Computed properties of Ti5WC3 (P3m1)

This crystal was modelled from Nb5WC3 (P3m1; itself made from Nb2C by substitution) by replacing Nb by Ti.

We optimised the atoms and lattice with plane-wave r2SCAN, keeping the symmetry. For comparison we relaxed it with PBEsol.

Computing times, on virtual CPUs of a shared AMD EPYC server
Method | k-points | One run
r2SCAN | 11×11×2 | 41 s on 1 CPU
PBEsol | 11×11×2 | 22 s on 1 CPU
r2SCAN+SOC | 11×11×2 | 82 s on 1 CPU
HSE06 | 10×10×2 | 1.7 min on 2 CPUs
One run is the wall time to compute the 9-atom cell from scratch, at fixed geometry with those k-points, plus any analysis of its bands, orbitals and charges, which differs between methods.

The formation energy's elemental references include diamond-cubic C. The resistivity is only the part that phonons cause in a perfect, ordered crystal, by the Boltzmann equation with harmonic phonons and no thermal expansion. In tests, half of 74 compounds measured 1.1 to 2 times r2SCAN's value, or 1.2 to 2.1 times PBEsol's, in part from their defects. A quarter measured more, carbides often several times as much, and a few about a third less than was computed. Spin-orbit coupling is left out, and can matter with W: in tests with Ta, W, Re, Ir and Pt, leaving it out put the resistivity 4 to 36% low. The mean over directions is the inverse of the mean conductivity, and is near a polycrystal's value.

The crystal is trigonal (P3m1). Its primitive cell in fractional coordinates:
a, b, c = 3.033, 3.033, 14.648 Å; α, β, γ = 90°, 90°, 120°
C 0.3333 0.6667 0.9997
C 0.3333 0.6667 0.3359
C 0.3333 0.6667 0.6647
Ti 0 0 0.256
Ti 0.6667 0.3333 0.0794
Ti 0.6667 0.3333 0.4177
Ti 0 0 0.9192
Ti 0.6667 0.3333 0.7456
W 0 0 0.5819

At 0 K, r2SCAN finds an imaginary vibration in a supercell of 450 atoms, which may only come from too few k-points, though PBEsol finds no imaginary vibration in a supercell of 450 atoms.

Property | r2SCAN | PBEsol
Formation energy (eV/atom) | −0.669 | −0.607
Volume per atom (Å³) | 12.96 | 12.69
Resistivity from phonons at 300 K (mean over directions), in μΩ cm | n/a | 45.0
Bulk modulus (GPa) | n/a | 168

It has no band gap in r2SCAN, and the states at the Fermi level are mainly Ti d. It has none in HSE06 either.